PbGe7 (R3)

PbGe7 was built from SnGe7 (R3; itself made from Ge by substitution) by replacing Sn by Pb.

The DFT code relaxed the cell in r2SCAN, with the DFT code's soft PAW datasets, plane waves to 500 eV, Gaussian smearing of 0.1 eV. A copy was also relaxed with PBEsol.

Computing times, on virtual CPUs of a shared AMD EPYC server
Method | k-points | One run
r2SCAN | 8×8×8 | 3.1 min on 1 CPU
PBEsol | 8×8×8 | 1.8 min on 1 CPU
r2SCAN+SOC | 8×8×8 | 3.5 min on 4 CPUs
HSE06 | 7×7×7 | 2 min on 8 CPUs
One run is the wall time to compute the 8-atom cell from scratch, at fixed geometry with those k-points, plus any analysis of its bands, orbitals and charges, which differs between methods.

For the thermal conductivity, force constants were fitted to randomly displaced supercells, with k-meshes of their own, for the phonons' Boltzmann equation with three-phonon, four-phonon and isotope scattering. The crystal is perfect, ordered and at its 0 K volume, and conduction and scattering by electrons are left out. With r2SCAN or PBEsol, half of about 90 measured crystals came within a fifth and nine in ten within a factor of 2, not counting the softest and most anharmonic, for which no value is given. Where a gap was too narrow for Born charges, long-range dipole forces are left out, which in tests changed a value by up to about 10%. A random alloy can conduct several times less than an ordered one, and tens of times less if its masses differ widely.

The crystal is trigonal (R3). Its primitive cell in JSON:
{"lattice_angstrom": [[5.1335, 2.9638, 2.0127], [-5.1335, 2.9638, 2.0127], [0.0, -5.9277, 2.0127]], "species": ["Ge", "Ge", "Ge", "Ge", "Ge", "Ge", "Ge", "Pb"], "fractional": [[0.8193, 0.4898, 0.0162], [0.0162, 0.8193, 0.4898], [0.4898, 0.0162, 0.8193], [0.2055, 0.4963, 0.9976], [0.9976, 0.2055, 0.4963], [0.4963, 0.9976, 0.2055], [0.2569, 0.2569, 0.2569], [0.7185, 0.7185, 0.7185]]}

Formation energy (eV/atom): r2SCAN gives 0.220, PBEsol gives 0.175
Volume per atom (Å³): r2SCAN gives 22.97, PBEsol gives 22.43
Mean lattice thermal conductivity at 300 K (W/(m K)): r2SCAN gives 3.14
Bulk modulus (GPa): PBEsol gives 50

It has no band gap in r2SCAN. It has none in HSE06 either.

At 0 K, r2SCAN finds no imaginary vibration at the zone centre. In r2SCAN it is unstable against its elements.